Relaxed structures: Pb3O4

One point defect at a time was put into Pb3O4: O vacancy (site 1 of 2); O vacancy (site 2 of 2); Pb vacancy (3-fold site). The perfect cell has 28 atoms. Its lattice was held, and the atoms relaxed.

A neutral O vacancy (site 1 of 2) in Pb3O4 (P42/mbc), 28-atom cell, relaxed in PBEsol (Quantum ESPRESSO):
27
Lattice="0 6.6593 0 8.8245 0 0 0 0 -8.8245" pbc="T T T"
O 5.712 3.369 -8.128
O 5.196 6.533 -7.69
Pb 1.485 3.253 -7.493
O 2.721 5.103 -7.507
Pb 7.529 0.012 -7.263
O 3.187 1.835 -7.123
O 6.993 1.594 -5.886
Pb 5.715 3.348 -5.85
Pb 3.117 6.639 -5.883
O 7.344 4.932 -5.777
O 0.775 0.275 -5.608
O 1.364 3.569 -5.246
Pb 0.207 5.206 -4.487
Pb 8.639 1.904 -4.176
Pb 2.975 3.264 -3.217
O 1.752 1.453 -3.052
O 8.025 6.505 -3.107
Pb 5.739 6.631 -3.039
O 1.428 4.843 -2.748
O 5.798 4.835 -1.7
Pb 1.246 0.025 -1.472
O 6.049 1.593 -1.477
O 3.602 0.002 -1.277
Pb 7.292 3.374 -1.028
O 3.213 3.208 -0.825
Pb 4.308 4.965 -0.123
Pb 4.446 1.59 -0.037

A neutral O vacancy (site 2 of 2) in Pb3O4 (P42/mbc), 28-atom cell, relaxed in PBEsol (Quantum ESPRESSO):
27
Lattice="0 6.6593 0 8.8245 0 0 0 0 -8.8245" pbc="T T T"
Pb 4.435 4.994 -8.802
O 5.514 3.247 -8.014
O 2.444 1.449 -7.849
O 5.222 0.083 -7.723
Pb 1.312 3.454 -7.464
O 2.944 4.973 -7.217
Pb 7.688 6.605 -7.226
Pb 3.038 0.204 -6.032
O 7.336 1.665 -5.901
O 0.815 0.061 -5.659
O 7.5 4.994 -5.737
Pb 6.01 3.384 -5.549
O 1.394 3.096 -5.256
Pb 0.05 1.665 -4.362
Pb 0.295 4.994 -4.117
O 7.578 3.268 -3.597
Pb 3.288 3.086 -3.095
Pb 5.772 6.535 -3.1
O 7.98 0.233 -3.018
O 1.645 1.665 -2.767
O 5.388 1.88 -1.968
O 6.02 5.015 -1.468
Pb 7.205 3.126 -1.374
O 3.532 6.549 -1.257
Pb 1.317 0.243 -1.125
O 3.155 3.44 -0.88
Pb 4.321 1.665 -0.091

A neutral Pb vacancy (3-fold site) in Pb3O4 (P42/mbc), 28-atom cell, relaxed in PBEsol (Quantum ESPRESSO):
27
Lattice="0 6.6593 0 8.8245 0 0 0 0 -8.8245" pbc="T T T"
O 2.308 1.356 -8.399
O 2.308 5.303 -8.399
O 4.993 0 -7.579
O 5.169 3.33 -7.633
Pb 7.427 0 -7.169
Pb 2.64 0 -6.641
O 7.153 1.641 -5.656
O 7.153 5.019 -5.656
O 0.577 0 -5.562
Pb 5.772 3.33 -5.4
O 1.149 3.33 -4.987
Pb 8.809 1.671 -4.249
Pb 8.809 4.989 -4.249
Pb 2.935 3.33 -3.346
O 7.65 3.33 -3.326
O 8.243 0 -2.944
Pb 5.939 0 -2.786
O 1.612 1.642 -2.729
O 1.612 5.018 -2.729
O 3.93 0 -1.499
Pb 1.783 0 -1.331
O 3.795 3.33 -1.277
O 6.283 1.577 -1.188
O 6.283 5.082 -1.188
Pb 7.677 3.33 -1.058
Pb 4.458 1.699 -0.088
Pb 4.458 4.961 -0.088
